Relaxed structures: Ta2O5

One point defect at a time was put into Ta2O5: O vacancy (site 1 of 3); Ta vacancy. The perfect cell has 28 atoms. Its lattice was held, and the atoms relaxed.

A neutral O vacancy (site 1 of 3) in Ta2O5 (Pbam), 28-atom cell, relaxed in LDA (VASP):
27
Lattice="3.5333 5.6386 0 3.5333 -5.6386 0 0 0 -11.7057" pbc="T T T"
O 1.565 -0.129 -11.668
O 5.502 -0.129 -11.668
O 3.533 1.498 -10.601
O 3.533 -4.011 -10.378
Ta 1.767 0.953 -10.092
Ta 5.299 0.953 -10.092
O 1.83 -0.414 -8.903
O 5.237 -0.414 -8.903
O 1.878 2.384 -8.668
O 5.189 2.384 -8.668
Ta 1.735 -1.859 -7.503
Ta 5.332 -1.859 -7.503
O 3.533 4.513 -7.177
O 3.533 -1.349 -7.113
O 1.919 2.856 -5.837
O 5.148 2.856 -5.837
O 3.533 -4.181 -4.592
O 3.533 1.108 -4.529
Ta 1.816 1.894 -4.192
Ta 5.251 1.894 -4.192
O 1.519 -2.393 -2.978
O 5.547 -2.393 -2.978
O 1.612 0.464 -2.791
O 5.455 0.464 -2.791
Ta 1.734 -0.936 -1.66
Ta 5.332 -0.936 -1.66
O 3.533 -1.591 -1.361
